ZrTiCu (P4/nmm)

The starting structure is a calculated one from the Open Quantum Materials Database.

How was it computed?
Structure relaxed by r2SCAN in our DFT code. Relaxed separately: the hybrid HSE06 (our DFT code).

Computing times, on virtual CPUs of a shared AMD EPYC server
Method | k-points | One run
r2SCAN (our DFT code) | 13×13×4 | 42 s on 1 CPU
r2SCAN-L (VASP) | 13×13×4 | not given
r2SCAN+SOC (our DFT code) | 13×13×4 | 1.7 min on 2 CPUs
HSE06 (our DFT code) | 11×11×3 | 47 s on 4 CPUs
PBEsol+DMFT (w2dynamics) | 14×14×4 | not given
One run is the wall time to compute the 6-atom cell from scratch, at fixed geometry with those k-points, plus any analysis of its bands, orbitals and charges, which differs between methods. DMFT's k-points and times are for primitive cells, which can have fewer atoms, and one run covers its bands and all the iterations of its loop.

The plasma energy is the unscreened one, from the bands' slopes on the Fermi surface, which was sampled on a fine grid of its own, and not on the k-mesh. It is not the plasmon's energy, which is shifted by transitions between bands. Among metals that have been measured, Drude fits to optical data mostly come within 10% of such values for simple and noble metals. They are up to about 40% lower for transition metals and their compounds, and lower still for strongly correlated ones. The mean over directions is a root mean square. The resistivity is only the part that phonons cause in a perfect, ordered crystal, by the Boltzmann equation with harmonic phonons and no thermal expansion. In tests, half of 74 compounds measured 1.1 to 2 times r2SCAN's value, or 1.2 to 2.1 times PBEsol's, in part from their defects. A quarter measured more, carbides often several times as much, and a few about a third less than was computed. The mean over directions is the inverse of the mean conductivity, and is near a polycrystal's value. HSE06 tends to make a metal's bands too wide and its moments too large, so a GGA is often nearer to measurement.

Where are the atoms?
The crystal is tetragonal, P4/nmm (No. 129, origin choice 1), with a = 3.073 Å, c = 10.892 Å. Its sites are Ti 2c (1/2, 0, 0.4192); Cu 2c (0, 1/2, 0.2835); Zr 2c (1/2, 0, 0.1057).

What is known of its stability?
At 0 K, r2SCAN finds no imaginary vibration in a supercell of 192 atoms.

What does the calculation predict?
Property | r2SCAN | HSE06
Formation energy (eV/atom) | −0.124 | −0.099
Volume per atom (Å³) | 17.14 | 17.31
Resistivity from phonons at 300 K (mean over directions), in μΩ cm | 36.1 | n/a
Drude plasma energy (mean over directions), in eV | 3.53 | n/a

It has no band gap in r2SCAN, and the states at the Fermi level are mainly Zr d and Ti d. It has none in HSE06 either. The force field EAM has no result, as it relaxes the crystal to another structure. Dynamical mean-field theory (PBEsol+DMFT in w2dynamics; U = 3.7 eV and J = 0.57 eV on Ti d) describes the paramagnet at 600 K. Such results depend on U and J. The paramagnet is a Fermi liquid. It has a mass enhancement of 1.1 and no large unscreened d moment.